Relaxed structures: Sn4BiAs2

In Sn4BiAs2, every Sn atom was replaced by Al, Zn or In. Each began in the structure of Sn4BiAs2, and the atoms and the lattice relaxed within its symmetry.

In4BiAs2 (P1), held on the lattice of Sn4BiAs2, relaxed in PBEsol:
14
Lattice="-3.1872 3.0099 -5.8417 2.9075 -3.0437 -5.7262 -5.9796 -5.9346 -0.1506" pbc="T T T"
In -4.769 -4.434 -10.295
In -1.996 -1.67 -10.184
As -3.201 -5.807 -8.569
As -6.164 -2.942 -8.589
In -1.839 1.213 -7.362
In 1.153 -1.621 -7.289
In -4.939 -1.017 -7.127
In -1.366 -5.27 -6.567
Bi -2.85 -2.726 -5.75
In -0.663 -0.564 -5.076
In -4.702 -4.55 -4.222
As -0.399 -2.799 -3.318
Bi -3.157 -0.62 -3.195
As -0.092 -0.086 -0.043
